CoTlCrO4 (Imma)

The starting structure is that of LiCrTiO4 (Imma), with Cr replaced by Co, Li replaced by Tl, and Ti replaced by Cr.

Method
VASP relaxed the atoms and the lattice in PBE+U, with PBE PAW potentials (O, Cr_pv, Co, Tl_d), a 520 eV cutoff, Gaussian smearing of 0.05 eV, U = 3.7 eV on Cr d, U = 3.32 eV on Co d and 5×5×5 k-points along the computed cell's own vectors. r2SCAN was run once at that geometry, with no U, from the same starting spins. Its potential for Cr has the 3p shell in the core. The spins are collinear and spin–orbit coupling is left out, so no moment has an orbital part. An atom's moment is the part within a sphere round it, so the atoms' moments needn't add up to the cell's. In a test, such moments on V to Ni lay typically 0.2 to 0.4 μB from measured ordered moments. In a test, a search of spin orders like the one below ended with antiparallel spins for three in four known antiferromagnets, and with parallel ones for seven in eight ferromagnets.

Computing times, on virtual CPUs of a shared Intel Xeon server
Method | k-points | Work | Runs | Total CPU time
PBE+U (VASP) | 5×5×5 | 1 cell of 14 atoms, relaxed | 12 | 5.7 h
r2SCAN (VASP) | 5×5×5 | 1 cell of 14 atoms, fixed geometry | 1 | 84 min
A total includes any relaxation, mostly from another method's geometry, and further runs for band edges, spin states, other properties or references, whose cells and meshes can differ.

The PBE+U formation energy is against the pure elements, each relaxed by the same method but with no U on Cr or Co. It includes the fitted corrections of Wang et al. (2021) that the Materials Project uses: −0.687 eV for each O, −1.999 eV for each Cr and −1.638 eV for each Co. In a test on known compounds, such values lay typically 0.05 eV per atom from measured enthalpies, and over 0.18 in one case of ten. It doesn't show whether the crystal is stable against other compounds.

Structure
The crystal is orthorhombic (Imma). Its 14-atom cell in POSCAR format:
CoTlCrO4
1.0
-3.1184 3.0973 4.5027
3.1184 -3.0973 4.5027
3.1184 3.0973 -4.5027
O Cr Co Tl
8 2 2 2
Direct
0.2961 0.2601 0.036
0.7241 0.2601 0.464
0.2759 0.7399 0.536
0.7039 0.7399 0.964
0.7237 0.2547 0.031
0.7237 0.6928 0.469
0.2763 0.7453 0.969
0.2763 0.3072 0.531
0.5 0.5 0.5
0.5 0 0
0.5 0.5 0
0 0.5 0.5
0.8655 0.1155 0.75
0.1345 0.8845 0.25

Spin moments in μB, in the same order of atoms:
PBE+U: 0.03 −0.03 −0.03 0.03 0.02 −0.02 0.02 −0.02 2.94 −2.94 2.70 −2.70 0.00 0.00
r2SCAN: 0.04 −0.04 −0.04 0.04 0.01 −0.01 0.01 −0.01 2.86 −2.86 2.67 −2.67 0.00 0.00

Results
Net spin moment of the 14-atom cell: PBE+U gives 0.00 μB, r2SCAN gives 0.00 μB
Formation energy: PBE+U gives −1.619 eV/atom
Volume: PBE+U gives 12.43 Å³ per atom

In PBE+U the state given has antiparallel spins that cancel, and a gap at the computed k-points. Its spins started with sizes of 4 μB on Cr and 4 μB on Co. The crystal was first relaxed from a start with parallel spins, and two other patterns of signs were then tried at that geometry. The lower lay 1 meV per atom of Co or Cr below the first state, so it was relaxed in its turn and is the one given. The first had parallel spins, with a net moment of 11.99 μB for this cell. So small a difference leaves the true order open. The same was done from low starting moments on Co, which ended 100 meV per atom higher, with up to 1.0 μB on Co. The relaxation kept the symmetry of the atoms and their starting spins. Any distortions of under 0.02 Å were then averaged out.